Crystal record: B2Al4As5P (P3m1)

This crystal was modelled from Ga2Al4N5P (P3m1; itself made from AlN by substitution) by replacing N by As, then replacing Ga by B.

Method
The geometry is from r2SCAN (VASP, 520 eV cutoff) under symmetry constraints. Single-point runs followed with G0W0@HSE06 (VASP).

Computing times, on virtual CPUs of a shared Intel Xeon server
Method | k-points | One run
r2SCAN (VASP) | 8×8×2 | not given
r2SCAN+D3(BJ) (GPAW) | 8×8×2 | 2.9 min on 2 CPUs
TASK (VASP) | 8×8×2 | not given
HSE06 (VASP) | 4×4×1 | not given
LC-ωPBE (VASP) | 4×4×1 | not given
G0W0@HSE06 (VASP) | 4×4×1 | not given
evGW0@r2SCAN (VASP) | 4×4×1 | not given
One run is the wall time to compute the 12-atom cell from scratch, at fixed geometry with those k-points, plus any analysis of its bands, orbitals and charges, which differs between methods. Semilocal runs correct the energies, forces and stresses of HSE06 (VASP) and LC-ωPBE (VASP) for a coarse k-mesh, and a single run's time leaves them out.

The G0W0@HSE06 gap is rough, as its basis and k-mesh aren't fully converged. The formation energy's elemental references include orthorhombic P.

Structure
{"space_group": "P3m1 (No. 156)", "abc_angstrom": [3.77, 3.77, 18.978], "angles": [90, 90, 120], "sites": [["As", "1a", 0, 0, 0.1441], ["As", "1b", 0.3333, 0.6667, 0.6067], ["As", "1a", 0, 0, 0.4611], ["As", "1b", 0.3333, 0.6667, 0.9637], ["As", "1a", 0, 0, 0.7852], ["Al", "1a", 0, 0, 0.3307], ["Al", "1a", 0, 0, 0.657], ["Al", "1b", 0.3333, 0.6667, 0.8353], ["Al", "1a", 0, 0, 0.0139], ["P", "1b", 0.3333, 0.6667, 0.2853], ["B", "1b", 0.3333, 0.6667, 0.1805], ["B", "1b", 0.3333, 0.6667, 0.4963]]}

Properties
Method | Band gap (eV) | Formation energy (eV/atom) | Volume per atom (Å³) | Bulk modulus (GPa)
r2SCAN | 0.62 | −0.274 | 19.47 | 88
G0W0@HSE06 | 1.40 | n/a | n/a | n/a

In r2SCAN the gap is direct; the valence edge is mainly As p; the conduction edge is mainly B s and As s. The self-consistent evGW0@r2SCAN in the program VASP gives a band gap of 1.26 eV. LC-ωPBE typically makes a semiconductor's gap 4.5 eV too wide. The hybrid LC-ωPBE in the program VASP disagrees on the band gap, giving 5.93 eV. PBEsol in the program VASP disagrees on the formation energy, giving −0.129 eV/atom.

Stability
At 0 K, PBEsol in the program VASP finds no imaginary vibration at the zone centre.